Rb2Zn2OSe2 (C2/m)

Rb2Zn2OSe2 was built from Rb2Cd2OSe2 (C2/m) by replacing Cd by Zn.

How was it computed?
The geometry is from r2SCAN (our DFT code, 500 eV cutoff) under symmetry constraints. Single-point runs followed with the hybrid HSE06 (VASP) and PBEsol+U (Quantum ESPRESSO; U = 7.5 eV on Zn 3d with ortho-atomic projectors). Values from PBEsol (our DFT code) follow a separate relaxation.

Computing times, on virtual CPUs of a shared AMD EPYC server
Method | k-points | One run
r2SCAN (our DFT code) | 6×6×6 | 96 s on 1 CPU
PBEsol (our DFT code) | 6×6×6 | 53 s on 1 CPU
PBEsol+U (Quantum ESPRESSO) | 6×6×6 | not given
r2SCAN+D4 (our DFT code) | 6×6×6 | 91 s on 2 CPUs
HSE06 (VASP) | 4×4×4 | not given
DD-RSH-CAM (VASP) | 4×4×4 | not given
One run is the wall time to compute the 7-atom cell from scratch, at fixed geometry with those k-points, plus any analysis of its bands, orbitals and charges, which differs between methods. One run of DD-RSH-CAM (VASP) leaves out the run for its permittivity.

What does the calculation predict?
Property | Method and value
Band gap (eV) | r2SCAN gives 2.48, HSE06 gives 3.05, PBEsol gives 1.88, PBEsol+U gives 1.92
Formation energy (eV/atom) | r2SCAN gives −1.295, PBEsol gives −1.119
Volume per atom (Å³) | r2SCAN gives 24.05, PBEsol gives 23.44
Mean static permittivity | r2SCAN gives 9.5, PBEsol gives 10.3
Bulk modulus (GPa) | PBEsol gives 31
Harmonic-mean electron mass (m_e) | r2SCAN gives 0.238, PBEsol gives 0.208
Harmonic-mean hole mass (m_e) | r2SCAN gives 0.67, PBEsol gives 0.57

In r2SCAN the gap is direct; the valence edge is mainly Se p and O p; the conduction edge is mainly Rb s and Se s. The hybrid DD-RSH-CAM in the program VASP disagrees on the band gap, giving 4.05 eV. mBEEF in the program VASP has no result, as its relaxation didn't settle in 14 steps.

What is known of its stability?
At 0 K, r2SCAN finds no imaginary vibration at the zone centre.

Where are the atoms?
Monoclinic, C2/m (No. 12), with a = 12.347 Å, b = 4.080 Å, c = 7.819 Å, β = 121.3°
O 2a (0, 0, 0)
Se 4i (0.2006, 0, 0.760)
Rb 4i (0.5506, 0, 0.305)
Zn 4i (0.1702, 0, 0.065)

Zn has 1 O at 1.89 and 3 Se at 2.51 to 2.59 Å.